Crystal record: FeAsCl (Pmn21)

This crystal was modelled from FeBiCl (Pmn21; itself made from FeS2 by substitution) by replacing Bi by As.

How was it computed?
Structure relaxed by PBEsol in the program VASP. Also run on that structure: r2SCAN (VASP) and PBE (GPAW).

Computing times, on virtual CPUs of a shared server
Method | k-points | One run
PBEsol (VASP) | 10×5×6 | not given
PBE (GPAW) | 10×5×6 | 91 s on 2 CPUs
r2SCAN (VASP) | 10×5×6 | not given
One run is the wall time to compute the 6-atom cell from scratch, at fixed geometry with those k-points, plus any analysis of its bands, orbitals and charges, which differs between methods.

The properties listed below are for a state with no moment on Fe. In PBE, the conduction edge lies off the points of symmetry and was only roughly located, which at times puts the electron mass 10% or more off. In PBEsol, the valence edge lies off the points of symmetry and was only roughly located, which at times puts the hole mass 10% or more off.

Where are the atoms?
The crystal is orthorhombic (Pmn21). Its primitive cell in extended XYZ format, in Å:
6
Lattice="3.3895 0 0 0 5.721 0 0 0 4.8559" pbc="T T T"
Cl 1.695 5.13 1.357
Cl 0 0.591 3.785
Fe 1.695 1.467 2.326
Fe 0 4.254 4.754
As 1.695 3.356 3.601
As 0 2.364 1.173

Fe has 3 As at 2.24 to 2.28 and 3 Cl at 2.28 to 2.40 Å.

What does the calculation predict?
Property | Method and value
Band gap (eV) | PBEsol gives 0.34, r2SCAN gives 0.71, PBE gives 0.40
Formation energy (eV/atom) | PBEsol gives −0.357
Volume per atom (Å³) | PBEsol gives 15.69
Harmonic-mean electron mass (m_e) | PBE gives 0.870
Harmonic-mean hole mass (m_e) | PBEsol gives 1.44, PBE gives 1.53

In PBEsol the gap is indirect; the valence edge is mainly Fe d; the conduction edge is mainly Fe d. The machine-learned potential SevenNet-0 has no result, as it relaxes the crystal to another structure.